Relaxed structures: LaIrP

In LaIrP, one P atom in 10 was replaced by As or Se. All runs used one cell of 30 atoms, in which the atoms and the lattice relaxed.

LaIrP (I41md), relaxed in PBEsol (VASP):
{"group": "I4_1md", "cell": {"a": 4.118, "c": 14.211}, "sites": [["Ir", "4a", 0, 0, 0.0877], ["La", "4a", 0, 0, 0.4992], ["P", "4a", 0, 0, 0.9205]]}

LaIrP (I41md), relaxed in MS2 (VASP):
{"group": "I4_1md", "cell": {"a": 4.125, "c": 14.3}, "sites": [["Ir", "4a", 0, 0, 0.0875], ["La", "4a", 0, 0, 0.4991], ["P", "4a", 0, 0, 0.9207]]}

As substituting for P in LaIrP (I41md), 1 in 10, relaxed in PBEsol (VASP):
30
Lattice="8.2278 -4.1383 0 4.1147 8.2781 0 2.0565 -6.2082 7.1309" pbc="T T T"
La 6.171 -2.069 0.02
La 2.057 2.067 -0.001
La 6.17 2.058 0.013
La 10.287 2.082 0.013
La 6.172 6.212 -0.001
P 8.218 -4.109 1.12
P 4.124 -0.029 1.12
P 8.245 0.005 1.135
As 4.114 4.139 1.145
P 8.211 4.135 1.135
Ir 4.09 -2.077 2.309
Ir 8.252 -2.061 2.309
Ir 8.228 2.07 2.312
Ir 4.11 1.958 2.374
Ir 12.347 2.183 2.374
La 6.165 -4.14 3.56
La 10.285 -4.138 3.568
La 6.177 0.002 3.56
La 10.289 0.005 3.591
La 6.167 4.135 3.591
P 8.227 -6.248 4.723
P 4.087 -2.086 4.686
P 8.255 -2.052 4.686
P 12.343 -2.028 4.723
P 8.228 2.07 4.692
Ir 6.171 -2.069 5.757
Ir 6.165 -6.194 5.887
Ir 10.281 -6.188 5.896
Ir 10.288 -2.088 5.896
Ir 6.177 2.056 5.887

Se substituting for P in LaIrP (I41md), 1 in 10, relaxed in PBEsol (VASP):
30
Lattice="8.2056 -4.1444 0 4.102 8.2871 0 2.0518 -6.2157 7.146" pbc="T T T"
La 6.154 -2.072 0.037
La 6.143 2.051 0.015
La 10.267 2.092 0.015
P 8.188 -4.1 1.119
P 4.12 -0.044 1.119
P 8.209 0.011 1.14
P 8.201 4.131 1.14
Se 4.102 4.143 1.151
Ir 4.049 -2.093 2.311
Ir 8.259 -2.051 2.311
Ir 8.205 2.071 2.319
Ir 4.089 1.93 2.399
Ir 12.322 2.212 2.399
La 6.163 -4.139 3.56
La 10.257 -4.145 3.573
La 6.145 -0.005 3.56
La 10.269 0.006 3.602
La 6.142 4.136 3.602
P 8.208 -6.263 4.749
P 4.058 -2.095 4.688
P 8.25 -2.049 4.688
P 12.306 -2.026 4.749
P 8.205 2.071 4.698
Ir 6.154 -2.072 5.711
Ir 6.143 -6.199 5.896
Ir 10.257 -6.194 5.922
Ir 10.257 -2.095 5.922
Ir 6.166 2.055 5.896
La 4.11 -4.152 7.133
La 8.198 0.008 7.133

Se substituting for P in LaIrP (I41md), 1 in 10, relaxed in MS2 (VASP):
30
Lattice="8.2291 -4.1525 0 4.1138 8.3035 0 2.0576 -6.228 7.1809" pbc="T T T"
La 6.172 -2.076 0.039
La 6.16 2.056 0.014
La 10.297 2.095 0.014
P 8.212 -4.107 1.124
P 4.131 -0.046 1.124
P 8.236 0.009 1.144
P 8.222 4.141 1.144
Se 4.114 4.152 1.157
Ir 4.064 -2.098 2.33
Ir 8.279 -2.054 2.33
Ir 8.229 2.075 2.326
Ir 4.101 1.939 2.404
Ir 12.357 2.212 2.404
La 10.286 -4.153 3.591
La 6.18 -4.148 3.579
La 6.163 -0.004 3.579
La 10.301 0.005 3.622
La 6.156 4.146 3.622
P 4.069 -2.096 4.714
P 8.275 -2.057 4.714
P 8.229 2.075 4.716
P 8.231 -6.267 4.767
P 12.342 -2.038 4.767
Ir 6.172 -2.076 5.742
Ir 6.16 -6.215 5.925
Ir 6.183 2.062 5.925
Ir 10.284 -6.209 5.952
Ir 10.288 -2.096 5.952
La 4.122 -4.165 7.169
La 8.222 0.012 7.169
